Relaxed structures: Mn2FeGe

Films of Mn2FeGe with (110) faces were cut to different thicknesses. Each has the bulk's composition, and bare surfaces. The in-plane lattice was held at the bulk's, and all atoms relaxed.

The (110) surface of Mn2FeGe (F-43m), 4.0 Å film, spin-polarized, relaxed in PBEsol:
8
Lattice="5.6326 0 0 0 3.9828 0 0 0 14.9914" pbc="T T F"
Mn 4.341 0 6.009
Ge 1.321 0 6.161
Mn 2.705 1.991 6.667
Fe 0.082 1.991 6.869
Fe 2.899 0 8.123
Mn 5.521 0 8.324
Ge 4.137 1.991 8.83
Mn 1.524 1.991 8.982

The (110) surface of Mn2FeGe (F-43m), 4.0 Å film, spin-polarized, relaxed in r2SCAN (doubtful):
8
Lattice="5.8636 0 0 0 4.1462 0 0 0 14.9914" pbc="T T F"
Mn 4.62 0 5.902
Ge 1.309 0 6.201
Mn 2.825 2.073 6.43
Fe 0.042 2.073 6.968
Fe 2.974 0 8.023
Mn 5.756 0 8.561
Ge 4.241 2.073 8.79
Mn 1.688 2.073 9.089

The (110) surface of Mn2FeGe (F-43m), 6.0 Å film, spin-polarized, relaxed in PBEsol (doubtful):
12
Lattice="5.6326 0 0 0 3.9828 0 0 0 16.9828" pbc="T T F"
Ge 1.373 0 6.337
Mn 2.801 1.991 6.33
Mn 4.359 0 6.561
Fe 5.613 1.991 6.666
Fe 2.784 0 8.491
Mn 5.616 0 8.491
Mn 1.455 1.991 8.491
Ge 4.097 1.991 8.491
Fe 5.613 1.991 10.317
Mn 4.359 0 10.421
Ge 1.373 0 10.646
Mn 2.801 1.991 10.653

The (110) surface of Mn2FeGe (F-43m), 6.0 Å film, spin-polarized, relaxed in r2SCAN (doubtful):
12
Lattice="5.8636 0 0 0 4.1462 0 0 0 16.9828" pbc="T T F"
Mn 2.824 2.073 6.068
Mn 4.424 0 6.314
Ge 1.473 0 6.501
Fe 0.082 2.073 6.595
Fe 2.995 0 8.491
Mn 5.79 0 8.491
Mn 1.632 2.073 8.491
Ge 4.228 2.073 8.491
Fe 0.082 2.073 10.388
Ge 1.473 0 10.481
Mn 4.424 0 10.669
Mn 2.824 2.073 10.915

The (110) surface of Mn2FeGe (F-43m), 8.0 Å film, spin-polarized, relaxed in PBEsol (doubtful):
16
Lattice="5.6326 0 0 0 3.9828 0 0 0 18.9742" pbc="T T F"
Ge 1.374 0 6.332
Mn 2.794 1.991 6.435
Mn 4.329 0 6.494
Fe 5.594 1.991 6.658
Mn 5.626 0 8.44
Fe 2.828 0 8.46
Mn 1.442 1.991 8.529
Ge 4.176 1.991 8.529
Ge 1.36 0 10.445
Mn 4.258 0 10.446
Fe 0.012 1.991 10.514
Mn 2.81 1.991 10.534
Fe 2.777 0 12.316
Mn 5.61 0 12.539
Mn 1.513 1.991 12.48
Ge 4.19 1.991 12.642

The (110) surface of Mn2FeGe (F-43m), 10.0 Å film, spin-polarized, relaxed in PBEsol (doubtful):
20
Lattice="5.6326 0 0 0 3.9828 0 0 0 20.9656" pbc="T T F"
Ge 1.366 0 6.346
Mn 2.806 1.991 6.39
Mn 4.341 0 6.525
Fe 5.579 1.991 6.651
Fe 2.807 0 8.442
Mn 5.62 0 8.491
Mn 1.428 1.991 8.484
Ge 4.171 1.991 8.525
Ge 1.437 0 10.483
Mn 4.232 0 10.483
Fe 0.05 1.991 10.483
Mn 2.822 1.991 10.483
Ge 4.171 1.991 12.441
Fe 2.807 0 12.523
Mn 5.62 0 12.475
Mn 1.428 1.991 12.482
Fe 5.579 1.991 14.315
Mn 4.341 0 14.441
Ge 1.366 0 14.619
Mn 2.806 1.991 14.575
